Relaxed structures: CoNiCu3

Films of CoNiCu3 with (11-20) faces were cut to different thicknesses. Each has the bulk's composition, and bare surfaces. The in-plane lattice was held at the bulk's, and all atoms relaxed.

CoNiCu3 (R3m), spin-polarized, relaxed in PBEsol:
{"group": "R3m", "cell": {"a": 2.476, "c": 30.799}, "sites": [["Co", "3a", 0, 0, 0.3997], ["Cu", "3a", 0, 0, 0.2008], ["Cu", "3a", 0, 0, 0.7999], ["Cu", "3a", 0, 0, 0.9994], ["Ni", "3a", 0, 0, 0.6001]]}

The (11-20) surface of CoNiCu3 (R3m), 3.7 Å film, spin-polarized, relaxed in r2SCAN:
15
Lattice="10.4904 0.0116 0 -0.5937 4.2641 0 0 0 15.4756" pbc="T T F"
Cu 4.032 1.26 6.524
Cu 10.175 2.134 6.532
Cu 5.909 3.019 6.524
Ni 8.322 0.455 6.613
Co 1.537 3.818 6.647
Cu 6.182 0.899 7.738
Co 1.888 1.705 7.738
Ni 8.019 2.584 7.738
Cu 3.773 3.394 7.738
Cu 9.85 4.263 7.738
Co 1.537 3.818 8.829
Ni 8.322 0.455 8.862
Cu 10.175 2.134 8.944
Cu 4.032 1.26 8.952
Cu 5.909 3.019 8.951

The (11-20) surface of CoNiCu3 (R3m), 3.7 Å film, spin-polarized, relaxed in PBEsol:
15
Lattice="10.3653 0 0 -0.5913 4.247 0 0 0 15.4756" pbc="T T F"
Cu 3.953 1.246 6.522
Cu 10.063 2.124 6.53
Cu 5.842 2.993 6.521
Ni 8.217 0.457 6.613
Co 1.543 3.796 6.672
Cu 10.321 0 7.738
Cu 6.092 0.887 7.738
Co 1.833 1.676 7.738
Ni 7.934 2.571 7.738
Cu 3.732 3.36 7.738
Co 1.543 3.796 8.804
Ni 8.217 0.457 8.863
Cu 10.063 2.124 8.946
Cu 3.953 1.246 8.954
Cu 5.842 2.993 8.954

The (11-20) surface of CoNiCu3 (R3m), 5.0 Å film, spin-polarized, relaxed in r2SCAN:
20
Lattice="10.4904 0.0116 0 -0.5937 4.2641 0 0 0 16.7134" pbc="T T F"
Cu 4.019 1.29 6.545
Cu 5.918 3.014 6.546
Ni 8.323 0.446 6.64
Cu 10.177 2.112 6.554
Co 1.544 3.835 6.66
Cu 6.183 0.895 7.674
Co 1.867 1.697 7.706
Ni 8.028 2.57 7.722
Cu 3.759 3.419 7.653
Cu 9.86 4.246 7.676
Ni 8.325 0.438 8.991
Cu 10.157 2.114 9.038
Cu 5.887 3.027 9.039
Co 1.57 3.829 9.007
Cu 4.055 1.287 9.06
Co 1.841 1.703 10.053
Ni 8.026 2.578 10.073
Cu 6.214 0.881 10.167
Cu 3.723 3.422 10.169
Cu 9.88 4.244 10.159

The (11-20) surface of CoNiCu3 (R3m), 5.0 Å film, spin-polarized, relaxed in PBEsol:
20
Lattice="10.3653 0 0 -0.5913 4.247 0 0 0 16.7134" pbc="T T F"
Cu 3.963 1.241 6.539
Cu 10.047 2.136 6.537
Cu 5.845 2.986 6.529
Ni 8.226 0.448 6.638
Co 1.535 3.803 6.729
Cu 10.327 0.016 7.692
Cu 6.113 0.874 7.68
Co 1.832 1.689 7.695
Ni 7.929 2.563 7.704
Cu 3.716 3.354 7.674
Ni 8.224 0.44 9.009
Cu 4.011 1.23 9.039
Cu 10.031 2.14 9.021
Cu 5.817 2.997 9.034
Co 1.537 3.813 9.018
Co 1.831 1.68 9.984
Ni 7.93 2.571 10.076
Cu 10.343 0.013 10.177
Cu 6.14 0.862 10.184
Cu 3.667 3.364 10.174

The (11-20) surface of CoNiCu3 (R3m), 6.2 Å film, spin-polarized, relaxed in r2SCAN:
25
Lattice="10.4904 0.0116 0 -0.5937 4.2641 0 0 0 17.9513" pbc="T T F"
Cu 4.023 1.283 6.51
Cu 10.174 2.127 6.527
Cu 5.916 3.013 6.513
Ni 8.323 0.455 6.632
Co 1.555 3.827 6.649
Cu 6.179 0.89 7.679
Co 1.864 1.697 7.723
Ni 8.026 2.573 7.702
Cu 3.76 3.406 7.673
Cu 9.866 4.259 7.69
Ni 8.31 0.441 8.976
Cu 4.043 1.273 8.976
Cu 10.15 2.131 8.976
Cu 5.905 3.017 8.976
Co 1.563 3.818 8.976
Co 1.864 1.697 10.228
Ni 8.026 2.573 10.249
Cu 6.179 0.89 10.273
Cu 3.76 3.406 10.278
Cu 9.866 4.259 10.262
Ni 8.323 0.455 11.319
Co 1.555 3.827 11.302
Cu 4.023 1.283 11.441
Cu 10.174 2.127 11.424
Cu 5.916 3.013 11.438

The (11-20) surface of CoNiCu3 (R3m), 6.2 Å film, spin-polarized, relaxed in PBEsol:
25
Lattice="10.3653 0 0 -0.5913 4.247 0 0 0 17.9513" pbc="T T F"
Cu 3.945 1.254 6.521
Cu 10.056 2.128 6.531
Cu 5.85 2.985 6.514
Ni 8.225 0.448 6.644
Co 1.536 3.8 6.715
Cu 10.332 0.007 7.696
Cu 6.102 0.875 7.68
Co 1.828 1.684 7.744
Ni 7.936 2.563 7.715
Cu 3.717 3.366 7.681
Ni 8.218 0.446 8.976
Cu 3.98 1.242 8.976
Cu 10.045 2.134 8.976
Cu 5.835 2.993 8.976
Co 1.547 3.806 8.976
Co 1.828 1.684 10.208
Ni 7.936 2.563 10.236
Cu 10.332 0.007 10.255
Cu 6.102 0.875 10.271
Cu 3.717 3.366 10.27
Co 1.536 3.8 11.236
Ni 8.225 0.448 11.307
Cu 3.945 1.254 11.43
Cu 10.056 2.128 11.42
Cu 5.85 2.985 11.437

The (11-20) surface of CoNiCu3 (R3m), 7.4 Å film, spin-polarized, relaxed in r2SCAN:
30
Lattice="10.4904 0.0116 0 -0.5937 4.2641 0 0 0 19.1891" pbc="T T F"
Cu 4.016 1.289 6.513
Cu 10.168 2.122 6.538
Cu 5.924 3.01 6.514
Ni 8.323 0.444 6.644
Co 1.548 3.823 6.674
Cu 6.185 0.891 7.665
Co 1.868 1.699 7.729
Ni 8.023 2.571 7.721
Cu 3.762 3.416 7.652
Cu 9.861 4.257 7.691
Ni 8.318 0.454 8.981
Cu 4.045 1.276 8.979
Cu 10.155 2.132 8.981
Cu 5.904 3.022 8.973
Co 1.563 3.812 8.997
Cu 6.201 0.89 10.216
Co 1.86 1.68 10.192
Ni 8.021 2.586 10.208
Cu 3.748 3.408 10.21
Cu 9.858 4.264 10.208
Ni 8.32 0.439 11.468
Cu 4.059 1.284 11.537
Cu 10.158 2.125 11.498
Cu 5.888 3.023 11.524
Co 1.572 3.831 11.46
Co 1.845 1.691 12.515
Ni 8.027 2.576 12.546
Cu 6.221 0.878 12.675
Cu 3.719 3.421 12.676
Cu 9.871 4.254 12.651

The (11-20) surface of CoNiCu3 (R3m), 7.4 Å film, spin-polarized, relaxed in PBEsol:
30
Lattice="10.3653 0 0 -0.5913 4.247 0 0 0 19.1891" pbc="T T F"
Cu 3.95 1.252 6.519
Cu 10.047 2.134 6.532
Cu 5.858 2.98 6.515
Ni 8.228 0.449 6.644
Co 1.536 3.803 6.75
Cu 10.331 0.011 7.697
Cu 6.107 0.87 7.671
Co 1.828 1.685 7.718
Ni 7.933 2.565 7.741
Cu 3.715 3.364 7.673
Ni 8.223 0.443 8.982
Cu 3.98 1.242 8.974
Cu 10.046 2.133 8.977
Cu 5.826 2.99 8.979
Co 1.54 3.807 9.027
Cu 10.342 0.01 10.212
Cu 6.121 0.866 10.21
Co 1.836 1.683 10.162
Ni 7.927 2.566 10.207
Cu 3.684 3.365 10.215
Ni 8.228 0.442 11.448
Cu 4.011 1.241 11.516
Cu 10.036 2.134 11.492
Cu 5.811 2.994 11.518
Co 1.533 3.808 11.471
Co 1.832 1.679 12.439
Ni 7.932 2.573 12.545
Cu 10.343 0.011 12.657
Cu 6.153 0.857 12.674
Cu 3.655 3.376 12.67
